Relaxed structures: MnCl2

In MnCl2, one Mn atom in 8 was replaced by Cu or In. All runs used one cell of 24 atoms, in which the atoms and the lattice relaxed.

Cu substituting for Mn in MnCl2 (Ccce), 1 in 8, spin-polarized, relaxed in PBE+D3(BJ) (VASP):
{"group": "C222", "cell": {"a": 10.494, "b": 10.526, "c": 10.653}, "sites": [["Cl", "8l", 0.1236, 0.1235, 0.8725], ["Cl", "8l", 0.1246, 0.1252, 0.3686], ["Cl", "8l", 0.1251, 0.3752, 0.6316], ["Cl", "8l", 0.1267, 0.3734, 0.1287], ["Cu", "2a", 0, 0, 0], ["Mn", "2b", 0, 0.5, 0], ["Mn", "4f", 0.2494, 0, 0.5], ["Mn", "4h", 0, 0.2504, 0.5], ["Mn", "4k", 0.25, 0.25, 0.9941]]}

In substituting for Mn in MnCl2 (Ccce), 1 in 8, spin-polarized, relaxed in PBE+D3(BJ) (VASP):
{"group": "C222", "cell": {"a": 11.004, "b": 11.006, "c": 10.258}, "sites": [["Cl", "8l", 0.1217, 0.3787, 0.6279], ["Cl", "8l", 0.1265, 0.1269, 0.3736], ["Cl", "8l", 0.127, 0.3726, 0.1231], ["Cl", "8l", 0.1344, 0.1334, 0.849], ["In", "2a", 0, 0, 0], ["Mn", "2b", 0, 0.5, 0], ["Mn", "4f", 0.2495, 0.5, 0.5], ["Mn", "4h", 0, 0.2516, 0.5], ["Mn", "4k", 0.25, 0.25, 0.9899]]}
